Relaxed structures: Ga7As6Sb

One point defect at a time was put into Ga7As6Sb: Ga vacancy (site 2 of 7); Sb-on-As antisite (site 5 of 6); As vacancy (site 6 of 6). The perfect cell has 42 atoms. Its lattice was held, and the atoms relaxed.

Ga7As6Sb (Cm), relaxed in r2SCAN (VASP):
{"group": "Cm", "cell": {"a": 7.026, "b": 4.056, "c": 23.306, "beta": 95.77}, "sites": [["As", "2a", 0.1062, 0, 0.3177], ["As", "2a", 0.1789, 0.5, 0.037], ["As", "2a", 0.252, 0, 0.7563], ["As", "2a", 0.3192, 0.5, 0.458], ["As", "2a", 0.3924, 0, 0.1773], ["As", "2a", 0.4655, 0.5, 0.8967], ["Ga", "2a", 0.0008, 0, 0.0025], ["Ga", "2a", 0.0738, 0.5, 0.7216], ["Ga", "2a", 0.1411, 0, 0.4236], ["Ga", "2a", 0.2143, 0.5, 0.1429], ["Ga", "2a", 0.2873, 0, 0.8623], ["Ga", "2a", 0.3545, 0.5, 0.5633], ["Ga", "2a", 0.428, 0, 0.2832], ["Sb", "2a", 0.0359, 0.5, 0.6076]]}

Ga7As6Sb (Cm), relaxed in PBEsol (VASP):
{"group": "Cm", "cell": {"a": 7.016, "b": 4.051, "c": 23.277, "beta": 95.77}, "sites": [["As", "2a", 0.0341, 0, 0.1034], ["As", "2a", 0.1076, 0.5, 0.8228], ["As", "2a", 0.1809, 0, 0.5421], ["As", "2a", 0.2481, 0.5, 0.2437], ["As", "2a", 0.321, 0, 0.963], ["As", "2a", 0.3939, 0.5, 0.6824], ["Ga", "2a", 0.072, 0.5, 0.7169], ["Ga", "2a", 0.1458, 0, 0.437], ["Ga", "2a", 0.2122, 0.5, 0.1377], ["Ga", "2a", 0.2857, 0, 0.8571], ["Ga", "2a", 0.359, 0.5, 0.5765], ["Ga", "2a", 0.4263, 0, 0.2781], ["Ga", "2a", 0.4991, 0.5, 0.9974], ["Sb", "2a", 0.4642, 0, 0.392]]}

A neutral Ga vacancy (site 2 of 7) in Ga7As6Sb (Cm), 42-atom cell, spin-polarized, relaxed in r2SCAN (VASP):
41
Lattice="6.0844 -3.5128 0 6.0844 3.5128 0 -2.0281 1.1709 23.1879" pbc="T T T"
As 4.049 -2.338 0.805
As 2.022 1.175 0.805
As 6.078 1.174 0.805
Ga 4.062 -2.345 3.261
Ga 2.027 1.175 3.261
Ga 6.081 1.17 3.261
As 2.029 -1.171 4.074
As 6.085 -1.171 4.082
As 4.056 2.342 4.082
Ga 2.03 -1.172 6.536
Ga 6.082 -1.171 6.54
Ga 4.055 2.343 6.54
As 0.001 -0.001 7.353
As 4.055 0.001 7.352
As 8.111 0 7.352
Ga 0.006 -0.003 9.816
Ga 4.057 -0.003 9.814
Ga 8.115 0.001 9.814
As 4.059 -2.343 10.626
As 2.032 1.171 10.627
As 6.086 1.167 10.627
Ga 4.063 -2.346 13.075
Ga 2.026 1.168 13.074
Ga 6.086 1.174 13.074
Sb 2.027 -1.17 14.16
Sb 6.087 -1.176 14.161
Sb 4.062 2.342 14.161
Ga 6.084 -1.237 16.859
Ga 1.973 -1.139 16.859
Ga 4.113 2.375 16.859
As 4.056 0 17.571
As 8.112 0 17.571
As 0.001 -0.001 17.799
Ga 4.056 -0.005 20.062
Ga 8.116 0.003 20.062
As 4.193 -2.421 20.708
As 1.896 1.097 20.704
As 6.083 1.322 20.704
Ga 2.012 1.169 23.149
Ga 6.078 1.186 23.149
Ga 4.058 -2.343 23.153

A neutral Ga vacancy (site 2 of 7) in Ga7As6Sb (Cm), 42-atom cell, spin-polarized, relaxed in PBEsol (VASP):
41
Lattice="6.0763 -3.5081 0 6.0763 3.5081 0 -2.0254 1.1694 23.1593" pbc="T T T"
As 4.053 -2.34 0.774
As 2.026 1.172 0.775
As 6.075 1.168 0.775
Ga 4.056 -2.342 3.234
Ga 2.024 1.177 3.235
Ga 6.069 1.167 3.235
As 2.024 -1.169 4.047
As 6.075 -1.169 4.062
As 4.05 2.34 4.062
Ga 2.026 -1.17 6.514
Ga 6.077 -1.171 6.524
Ga 4.053 2.339 6.524
As 0.002 -0.001 7.345
As 4.05 -0.001 7.339
As 8.102 0.001 7.339
Ga 0 0 9.814
Ga 4.049 0 9.804
Ga 8.101 0.002 9.804
As 4.047 -2.337 10.627
As 2.028 1.172 10.626
As 6.075 1.166 10.626
Ga 4.051 -2.339 13.079
Ga 2.03 1.17 13.078
Ga 6.078 1.165 13.078
Sb 2.017 -1.165 14.177
Sb 6.079 -1.182 14.178
Sb 4.063 2.343 14.178
Ga 6.074 -1.257 16.87
Ga 1.947 -1.124 16.871
Ga 4.126 2.385 16.87
As 4.049 0.002 17.556
As 8.099 0.001 17.556
As -0.003 0.001 17.915
Ga 4.051 0 20.042
Ga 8.102 0 20.042
As 4.235 -2.445 20.638
As 1.843 1.064 20.637
As 6.076 1.381 20.637
Ga -2.013 1.162 23.088
Ga 2.015 1.163 23.086
Ga 6.077 1.182 23.086

A neutral Sb-on-As antisite (site 5 of 6) in Ga7As6Sb (Cm), 42-atom cell, relaxed in r2SCAN (VASP):
42
Lattice="6.0844 -3.5128 0 6.0844 3.5128 0 -2.0281 1.1709 23.1879" pbc="T T T"
Ga 4.056 0.007 0.026
Ga 8.118 -0.003 0.026
Ga 6.079 3.509 0.026
As 4.056 -2.324 0.815
As 2.012 1.162 0.815
As 6.1 1.162 0.816
Ga 4.057 -2.224 3.259
Ga 1.926 1.111 3.259
Ga 6.186 1.112 3.26
As 2.028 -1.171 4.114
As 6.085 -1.171 4.114
Sb 4.056 2.342 4.105
Ga 2.027 -1.17 6.582
Ga 6.083 -1.17 6.582
Ga 4.055 2.342 6.696
As 0.013 0.009 7.411
As 4.055 -0.016 7.411
As 8.097 0.009 7.41
Ga 0.012 0.007 9.859
Ga 4.056 -0.014 9.859
Ga 8.1 0.007 9.858
As 2.036 1.176 10.648
As 6.077 1.175 10.647
As 10.14 1.162 10.648
Ga 2.032 1.173 13.082
Ga 6.082 1.172 13.081
Ga 10.141 1.167 13.082
Sb 2.029 -1.171 14.093
Sb 6.084 -1.171 14.093
Sb 4.058 2.341 14.103
Ga 2.027 -1.168 16.729
Ga 6.081 -1.172 16.729
Ga 4.06 2.34 16.735
As 0.001 0.001 17.531
As 4.056 -0.001 17.531
As 8.112 0 17.516
Ga 0.001 0 19.984
Ga 4.057 -0.001 19.984
Ga 8.113 0 19.961
As 2.029 1.179 20.766
As 6.092 1.167 20.765
As 10.135 1.166 20.766

A neutral Sb-on-As antisite (site 5 of 6) in Ga7As6Sb (Cm), 42-atom cell, relaxed in PBEsol (VASP):
42
Lattice="6.0763 -3.5081 0 6.0763 3.5081 0 -2.0254 1.1694 23.1593" pbc="T T T"
Ga 4.051 0.006 0.026
Ga 8.107 -0.003 0.026
Ga 6.071 3.505 0.026
As 4.05 -2.322 0.812
As 2.01 1.161 0.812
As 6.09 1.161 0.812
Ga 4.05 -2.221 3.253
Ga 1.923 1.111 3.253
Ga 6.179 1.11 3.253
As 2.025 -1.169 4.107
As 6.076 -1.17 4.107
Sb 4.051 2.339 4.1
Ga 2.024 -1.169 6.57
Ga 6.075 -1.169 6.57
Ga 4.05 2.339 6.69
As 0.014 0.009 7.399
As 4.05 -0.017 7.399
As 8.086 0.009 7.399
Ga 0.013 0.009 9.844
Ga 4.05 -0.015 9.844
Ga 8.086 0.009 9.843
As 2.034 1.176 10.631
As 6.066 1.175 10.631
As 10.126 1.159 10.631
Ga 2.031 1.171 13.059
Ga 6.075 1.17 13.059
Ga 10.129 1.163 13.059
Sb 2.027 -1.169 14.086
Sb 6.077 -1.171 14.086
Sb 4.054 2.337 14.098
Ga 2.024 -1.166 16.717
Ga 6.073 -1.17 16.717
Ga 4.052 2.338 16.726
As 0 0.001 17.51
As 4.05 -0.001 17.51
As 8.1 0.001 17.496
Ga 8.103 -0.001 19.941
Ga 0.002 0 19.96
Ga 4.052 -0.002 19.96
As 2.027 1.176 20.739
As 6.083 1.165 20.738
As 10.122 1.164 20.739

A neutral As vacancy (site 6 of 6) in Ga7As6Sb (Cm), 42-atom cell, relaxed in r2SCAN (VASP):
41
Lattice="6.0844 -3.5128 0 6.0844 3.5128 0 -2.0281 1.1709 23.1879" pbc="T T T"
Ga 4.348 0.135 0.39
Ga 6.113 3.193 0.39
As 4.137 -2.324 0.889
As 2.053 1.092 0.889
Ga 5.865 1.298 2.748
Ga 1.918 1.249 3.317
Ga 10.018 1.228 3.317
As 5.968 -1.016 3.954
As 3.982 2.385 4.027
As 7.92 2.366 3.954
Ga 6.017 -1.082 6.431
Ga 8.002 2.356 6.431
Ga 4.029 2.358 6.487
As 3.969 0.016 7.282
As 8.066 0.027 7.285
As -0.058 0.067 7.282
Ga -0.035 0.034 9.755
Ga 4.01 0.013 9.755
Ga 8.08 0.019 9.755
As 1.997 1.192 10.596
As 6.05 1.191 10.566
As 10.106 1.187 10.596
Ga 6.075 1.176 13.023
Ga 2.023 1.177 13.051
Ga 10.133 1.172 13.051
Sb 6.081 -1.163 14.11
Sb 4.062 2.339 14.123
Sb 8.104 2.341 14.11
Ga 2.06 -1.185 16.79
Ga 6.113 -1.191 16.79
Ga 4.106 2.313 16.809
As 0.049 -0.007 17.633
As 4.087 -0.039 17.633
As 8.155 -0.024 17.589
Ga 4.077 -0.082 20.136
Ga 8.232 -0.069 20.062
Ga 0.082 0.023 20.136
As 6.143 1.137 20.781
As 10.199 1.08 21.013
As 2.136 1.166 21.013
Ga 6.456 0.957 23.155

A neutral As vacancy (site 6 of 6) in Ga7As6Sb (Cm), 42-atom cell, relaxed in PBEsol (VASP):
41
Lattice="6.0763 -3.5081 0 6.0763 3.5081 0 -2.0254 1.1694 23.1593" pbc="T T T"
Ga 4.372 0.166 0.412
Ga 6.094 3.147 0.412
As 4.144 -2.309 0.875
As 2.046 1.074 0.875
Ga 5.866 1.291 2.72
Ga 1.912 1.245 3.301
Ga 10.005 1.23 3.301
As 5.961 -1.007 3.938
As 7.903 2.358 3.938
As 3.984 2.378 4.003
Ga 6.015 -1.08 6.414
Ga 7.994 2.347 6.414
Ga 4.031 2.35 6.463
As 3.965 0.012 7.263
As 8.063 0.022 7.266
As -0.053 0.068 7.263
Ga -0.029 0.032 9.733
Ga 4.009 0.009 9.733
Ga 8.077 0.014 9.734
As 6.046 1.187 10.541
As 1.999 1.188 10.579
As 10.098 1.182 10.579
Ga 2.022 1.178 13.032
Ga 6.064 1.176 12.996
Ga 10.117 1.168 13.032
Sb 6.069 -1.158 14.099
Sb 4.057 2.335 14.12
Sb 8.088 2.339 14.099
Ga 2.052 -1.18 16.775
Ga 6.099 -1.187 16.775
Ga 4.098 2.312 16.805
As 0.046 -0.002 17.623
As 4.076 -0.039 17.623
As 8.137 -0.021 17.572
Ga 8.216 -0.066 20.048
Ga 4.066 -0.083 20.128
Ga 0.079 0.028 20.128
As 6.13 1.138 20.76
As 10.181 1.078 21.009
As 2.132 1.169 21.009
Ga 6.412 0.976 23.151
